Relaxed structures: Ti3CoRh2

In Ti3CoRh2, a fraction x of the Co atoms was replaced by Cu. Every composition used one cell of 12 atoms with 2 of these sites, and the atoms and the lattice relaxed.

Ti3CoRh2 (P4/mmm), spin-polarized, relaxed in BEEF-vdW (VASP):
{"group": "P4/mmm", "cell": {"a": 2.983, "c": 9.789}, "sites": [["Co", "1d", 0.5, 0.5, 0.5], ["Rh", "2h", 0.5, 0.5, 0.1754], ["Ti", "1a", 0, 0, 0], ["Ti", "2g", 0, 0, 0.3456]]}

Ti3CoRh2 (P4/mmm), spin-polarized, relaxed in HSE06 (our DFT code):
{"group": "P4/mmm", "cell": {"a": 2.968, "c": 9.755}, "sites": [["Co", "1d", 0.5, 0.5, 0.5], ["Rh", "2h", 0.5, 0.5, 0.181], ["Ti", "1a", 0, 0, 0], ["Ti", "2g", 0, 0, 0.3434]]}

Ti3CoRh2 (P4/mmm), spin-polarized, relaxed in HISS (our DFT code):
{"group": "P4/mmm", "cell": {"a": 2.965, "c": 9.829}, "sites": [["Co", "1d", 0.5, 0.5, 0.5], ["Rh", "2h", 0.5, 0.5, 0.189], ["Ti", "1a", 0, 0, 0], ["Ti", "2g", 0, 0, 0.3428]]}

Ti6CoCuRh4 (I4/mmm), spin-polarized, unstable to distortion according to a learned potential, relaxed in PBEsol (our DFT code):
{"group": "I4/mmm", "cell": {"a": 4.309, "c": 18.218}, "sites": [["Co", "2a", 0, 0, 0], ["Cu", "2b", 0, 0, 0.5], ["Rh", "4e", 0, 0, 0.1661], ["Rh", "4e", 0, 0, 0.3356], ["Ti", "4d", 0, 0.5, 0.25], ["Ti", "8g", 0, 0.5, 0.0797]]}

Ti6CoCuRh4 (I4/mmm), spin-polarized, unstable to distortion according to a learned potential, relaxed in BEEF-vdW (VASP):
{"group": "I4/mmm", "cell": {"a": 4.377, "c": 18.495}, "sites": [["Co", "2a", 0, 0, 0], ["Cu", "2b", 0, 0, 0.5], ["Rh", "4e", 0, 0, 0.1661], ["Rh", "4e", 0, 0, 0.335], ["Ti", "4d", 0, 0.5, 0.25], ["Ti", "8g", 0, 0.5, 0.0799]]}

Ti6CoCuRh4 (I4/mmm), spin-polarized, unstable to distortion according to a learned potential, relaxed in HSE06 (our DFT code) (doubtful):
{"group": "I4/mmm", "cell": {"a": 4.3, "c": 18.703}, "sites": [["Co", "2a", 0, 0, 0], ["Cu", "2b", 0, 0, 0.5], ["Rh", "4e", 0, 0, 0.1674], ["Rh", "4e", 0, 0, 0.3306], ["Ti", "4d", 0, 0.5, 0.25], ["Ti", "8g", 0, 0.5, 0.0803]]}

Ti6CoCuRh4 (I4/mmm), spin-polarized, unstable to distortion according to a learned potential, relaxed in HISS (our DFT code) (doubtful):
{"group": "I4/mmm", "cell": {"a": 4.252, "c": 19.513}, "sites": [["Co", "2a", 0, 0, 0], ["Cu", "2b", 0, 0, 0.5], ["Rh", "4e", 0, 0, 0.1725], ["Rh", "4e", 0, 0, 0.326], ["Ti", "4d", 0, 0.5, 0.25], ["Ti", "8g", 0, 0.5, 0.0827]]}

Ti3CuRh2 (P4/mmm), relaxed in BEEF-vdW (VASP):
{"group": "P4/mmm", "cell": {"a": 3.108, "c": 9.298}, "sites": [["Cu", "1d", 0.5, 0.5, 0.5], ["Rh", "2h", 0.5, 0.5, 0.1678], ["Ti", "1a", 0, 0, 0], ["Ti", "2g", 0, 0, 0.3361]]}

Ti3CuRh2 (P4/mmm), relaxed in HSE06 (our DFT code):
{"group": "P4/mmm", "cell": {"a": 3.027, "c": 9.488}, "sites": [["Cu", "1d", 0.5, 0.5, 0.5], ["Rh", "2h", 0.5, 0.5, 0.1622], ["Ti", "1a", 0, 0, 0], ["Ti", "2g", 0, 0, 0.3366]]}
